Crystal record: Ti2Ir2NiCuAl2 (P-4m2)

This crystal was derived from Ti2Pt2NiCuAl2 (P-4m2) by replacing Pt by Ir.

Structure relaxed by r2SCAN in our DFT code. Relaxed separately: the hybrid HSE06 (our DFT code).

Computing times, on virtual CPUs of a shared AMD EPYC server
Method | k-points | One run
r2SCAN (our DFT code) | 9×9×6 | 66 s on 1 CPU
MS-PBEl (VASP) | 9×9×6 | not given
LAK (VASP) | 9×9×6 | not given
HSE06 (our DFT code) | 7×7×5 | 54 s on 4 CPUs
One run is the wall time to compute the 8-atom cell from scratch, at fixed geometry with those k-points, plus any analysis of its bands, orbitals and charges, which differs between methods.

The properties listed below are for a state with no moment on Ni. The resistivity is only the part that phonons cause in a perfect, ordered crystal, by the Boltzmann equation with harmonic phonons and no thermal expansion. In tests, half of 74 compounds measured 1.1 to 2 times r2SCAN's value, or 1.2 to 2.1 times PBEsol's, in part from their defects. A quarter measured more, carbides often several times as much, and a few about a third less than was computed. Spin-orbit coupling is left out, and can matter with Ir: in tests with Ta, W, Re, Ir and Pt, leaving it out put the resistivity 4 to 36% low. With a mean free path under about 3 nm a real metal's resistivity begins to saturate. That is left out, and may be why PBEsol puts titanium's and vanadium's about 25% high. Vanadium's is 60% high in r2SCAN, which makes its coupling too strong. The mean over directions is the inverse of the mean conductivity, and is near a polycrystal's value. HSE06 tends to make a metal's bands too wide and its moments too large, so a GGA is often nearer to measurement.

The crystal is tetragonal (P-4m2). Its primitive cell in POSCAR format:
Ti2Ir2NiCuAl2
1.0
4.2503 0 0
0 4.2503 0
0 0 6.0699
Al Ti Ni Cu Ir
2 2 1 1 2
Direct
0 0.5 0.7506
0.5 0 0.2494
0 0.5 0.2473
0.5 0 0.7527
0 0 0
0.5 0.5 0.5
0.5 0.5 0
0 0 0.5

At 0 K, r2SCAN finds no imaginary vibration in a supercell of 144 atoms.

Formation energy (eV/atom): r2SCAN gives −0.789, HSE06 gives −0.833
Volume per atom (Å³): r2SCAN gives 13.71, HSE06 gives 13.67
Resistivity from phonons at 300 K (mean over directions), in μΩ cm: r2SCAN gives 57.7

It has no band gap in r2SCAN. It has none in HSE06 either. The machine-learned potential SevenNet-l3i5 has no result, as it relaxes the crystal to another structure.